Crystal record: Al8AsP3Sb4 (I-4m2)

This crystal was derived from In2AsSb (P-4m2; itself made from InAs by substitution) by replacing In by Al, then replacing 75% of the As by P in an ordered pattern.

VASP relaxed the cell in PBEsol, with PBE PAW potentials (Al, P, As, Sb), a 370 eV cutoff, Gaussian smearing of 0.02 eV. That geometry also served for the hybrid HSE06 (VASP). A copy was also relaxed with the machine-learned potential PET-MAD-S 1.6 and r2SCAN+D3(BJ) (VASP).

Computing times, on virtual CPUs of a shared server
Method | k-points | Work | Runs | Total CPU time
PBEsol (VASP) | 4×4×4 | 5 cells of 16 atoms, relaxed, some with phonons and elastic constants | 88 | 3.1 h
r2SCAN+D3(BJ) (VASP) | 4×4×4 | 5 cells of 16 atoms, relaxed | 29 | 65 min
HSE06 (VASP) | 2×2×2 | 5 cells of 16 atoms, fixed geometry | 5 | 20 min
PET-MAD-S 1.6 | n/a | 5 cells of 16 atoms, relaxed, some with phonons and elastic constants | 77 | 0.5 min
This crystal was computed as one of a series. A total includes any relaxation, mostly from another method's geometry, and further runs for band edges, spin states, other properties or references, whose cells and meshes can differ.

The formation energy's elemental references include orthorhombic P. The hardness isn't simulated, but is estimated as 0.151 times the shear modulus, by Teter's empirical rule. In tests on known covalent crystals, that was typically within 20% of the measured hardness, and at times 50% off. It leaves out the hardening of real samples by alloying, dopants and other defects.

Tetragonal, I-4m2 (No. 119), with a = 8.252 Å, c = 11.706 Å
P 2a (0, 0, 0), 4f (0, 1/2, 0.0007)
As 2b (0, 0, 1/2)
Al 8i (0.255, 0, 0.3871), 8i (0, 0.249, 0.1109)
Sb 8h (0.250, 0.250, 1/4)

Property | PBEsol | HSE06 | PET-MAD-S 1.6 | r2SCAN+D3(BJ)
Band gap (eV) | 0.54 | 1.29 | n/a | 0.96
Formation energy (eV/atom) | −0.263 | n/a | −0.414 | −0.386
Volume per atom (Å³) | 24.91 | n/a | 25.07 | 24.67
Bulk modulus (GPa) | 66 | n/a | 62 | n/a
Vickers hardness estimate (GPa) | 5.3 | n/a | 5.2 | n/a
Harmonic-mean electron mass (m_e) | 0.181 | n/a | n/a | 0.238

In PBEsol the gap is direct in this ordered cell; the valence edge is mainly Sb p.

At 0 K, PBEsol finds no imaginary vibration at the zone centre.